BaCaPt4Bi2Sb2 (Pm)

BaCaPt4Bi2Sb2 was derived from BaAu2BiSb (P21/m) by replacing Au by Pt, then making a 1 + 1 superlattice of Ba and Ca (001) planes (on the ordered crystal's own axes).

How was it computed?
We optimised the atoms and lattice with plane-wave r2SCAN in VASP, keeping the symmetry. For comparison we relaxed it with PBEsol (VASP) and the machine-learned potential PET-MAD-S 1.6.

Computing times, on virtual CPUs of a shared Intel Xeon server
Method | k-points | One run
r2SCAN (VASP) | 7×6×3 | not given
r2SCAN (GPAW) | 7×6×3 | 5 min on 8 CPUs
PBEsol (VASP) | 7×6×3 | not given
mBEEF (VASP) | 7×6×3 | not given
PET-MAD-S 1.6 | n/a | under 1 s on 1 CPU
One run is the wall time to compute the 10-atom cell from scratch, at fixed geometry with those k-points, plus any analysis of its bands, orbitals and charges, which differs between methods.

The density of states is a broadened average over interpolated bands, and can be 20% or more from the value at the Fermi level itself.

What does the calculation predict?
Property | Method and value
Formation energy (eV/atom) | r2SCAN gives −0.754, PBEsol gives −0.683, PET-MAD-S 1.6 gives −0.763
Volume per atom (Å³) | r2SCAN gives 24.56, PBEsol gives 23.99, PET-MAD-S 1.6 gives 24.51
Bulk modulus (GPa) | PET-MAD-S 1.6 gives 81
Density of states within 0.4 eV of E_F (states/eV per atom) | r2SCAN gives 0.47, PBEsol gives 0.49

It has no band gap in r2SCAN.

What is known of its stability?
At 0 K, PET-MAD-S 1.6 finds it unstable, with imaginary vibration in a supercell of 40 atoms (down to 56i cm⁻¹).

Where are the atoms?
data_BaCaPt4Bi2Sb2
_symmetry_space_group_name_H-M 'Pm'
_symmetry_Int_Tables_number 6
_cell_length_a 4.909
_cell_length_b 4.72
_cell_length_c 10.635
_cell_angle_alpha 90
_cell_angle_beta 94.62
_cell_angle_gamma 90
loop_
_atom_site_label
_atom_site_fract_x
_atom_site_fract_y
_atom_site_fract_z
Sb1 0.6949 0.5 0.1085
Sb2 0.2736 0 0.8824
Ca1 0.6975 0.5 0.7779
Ba1 0.2487 0 0.24
Pt1 0.7552 0.5 0.3578
Pt2 0.3107 0 0.6409
Pt3 0.1655 0.5 0.987
Pt4 0.7919 0 0.9931
Bi1 0.2761 0.5 0.4999
Bi2 0.7858 0 0.5126